Relaxed structures: Zr2B

In Zr2B, every Zr atom was replaced by Ti, Nb or Ta. Each began in the structure of Zr2B, and the atoms and the lattice relaxed within its symmetry.

Ti2B (R3m), relaxed in r2SCAN:
{"group": "R3m", "cell": {"a": 2.988, "c": 30.871}, "sites": [["B", "3a", 0, 0, 0.2834], ["B", "3a", 0, 0, 0.6166], ["Ti", "3a", 0, 0, 0.0016], ["Ti", "3a", 0, 0, 0.4866], ["Ti", "3a", 0, 0, 0.747], ["Ti", "3a", 0, 0, 0.8984]]}

Ti2B (R3m), relaxed in PBEsol:
{"group": "R3m", "cell": {"a": 2.971, "c": 30.444}, "sites": [["B", "3a", 0, 0, 0.3834], ["B", "3a", 0, 0, 0.7166], ["Ti", "3a", 0, 0, 0.1019], ["Ti", "3a", 0, 0, 0.2528], ["Ti", "3a", 0, 0, 0.5136], ["Ti", "3a", 0, 0, 0.9981]]}

Nb2B (R3m), unstable to distortion according to a learned potential, relaxed in r2SCAN:
{"group": "R3m", "cell": {"a": 3.024, "c": 32.379}, "sites": [["B", "3a", 0, 0, 0.3832], ["B", "3a", 0, 0, 0.7165], ["Nb", "3a", 0, 0, 0.1008], ["Nb", "3a", 0, 0, 0.2553], ["Nb", "3a", 0, 0, 0.5116], ["Nb", "3a", 0, 0, 0.999]]}

Nb2B (R3m), unstable to distortion according to a learned potential, relaxed in PBEsol:
{"group": "R3m", "cell": {"a": 3.013, "c": 31.888}, "sites": [["B", "3a", 0, 0, 0.2835], ["B", "3a", 0, 0, 0.6168], ["Nb", "3a", 0, 0, 0.0013], ["Nb", "3a", 0, 0, 0.4881], ["Nb", "3a", 0, 0, 0.745], ["Nb", "3a", 0, 0, 0.8989]]}

Ta2B (R3m), unstable to distortion according to a learned potential, relaxed in PBEsol:
{"group": "R3m", "cell": {"a": 3.0, "c": 31.919}, "sites": [["B", "3a", 0, 0, 0.2834], ["B", "3a", 0, 0, 0.6169], ["Ta", "3a", 0, 0, 0.0017], ["Ta", "3a", 0, 0, 0.488], ["Ta", "3a", 0, 0, 0.7451], ["Ta", "3a", 0, 0, 0.8985]]}

Ta2B (R3m), held on the lattice of Zr2B, relaxed in r2SCAN:
{"group": "R3m", "cell": {"a": 3.209, "c": 34.51}, "sites": [["B", "3a", 0, 0, 0.383], ["B", "3a", 0, 0, 0.7166], ["Ta", "3a", 0, 0, 0.002], ["Ta", "3a", 0, 0, 0.0976], ["Ta", "3a", 0, 0, 0.2566], ["Ta", "3a", 0, 0, 0.5105]]}

Ta2B (R3m), held on the lattice of Zr2B, relaxed in PBEsol:
{"group": "R3m", "cell": {"a": 3.173, "c": 34.102}, "sites": [["B", "3a", 0, 0, 0.3831], ["B", "3a", 0, 0, 0.7165], ["Ta", "3a", 0, 0, 0.0015], ["Ta", "3a", 0, 0, 0.0983], ["Ta", "3a", 0, 0, 0.2565], ["Ta", "3a", 0, 0, 0.5106]]}
